Relaxed structures: GeSi3O8

In GeSi3O8, a fraction x of the Ge atoms was replaced by C. Every composition used one cell of 24 atoms with 2 of these sites, and the atoms and the lattice relaxed.

CSi3O8 (P-4), relaxed in PBEsol (Quantum ESPRESSO):
{"group": "P-4", "cell": {"a": 4.571, "c": 7.012}, "sites": [["C", "1c", 0.5, 0.5, 0], ["O", "4h", 0.1358, 0.7528, 0.6391], ["O", "4h", 0.2804, 0.3658, 0.8927], ["Si", "1b", 0, 0, 0.5], ["Si", "2g", 0, 0.5, 0.7737]]}
